Relaxed structures: KLaTi2O6

In KLaTi2O6, every Ti atom was replaced by Zr or Sn. Each began in the structure of KLaTi2O6, and the atoms and the lattice relaxed within its symmetry.

KLaSn2O6 (Cmmm), held on the lattice of KLaTi2O6, relaxed in PBEsol:
{"group": "Cmmm", "cell": {"a": 5.494, "b": 5.496, "c": 7.797}, "sites": [["K", "2b", 0, 0.5, 0], ["La", "2c", 0, 0.5, 0.5], ["O", "2a", 0, 0, 0], ["O", "2d", 0, 0, 0.5], ["O", "8m", 0.25, 0.25, 0.2797], ["Sn", "4k", 0, 0, 0.2443]]}
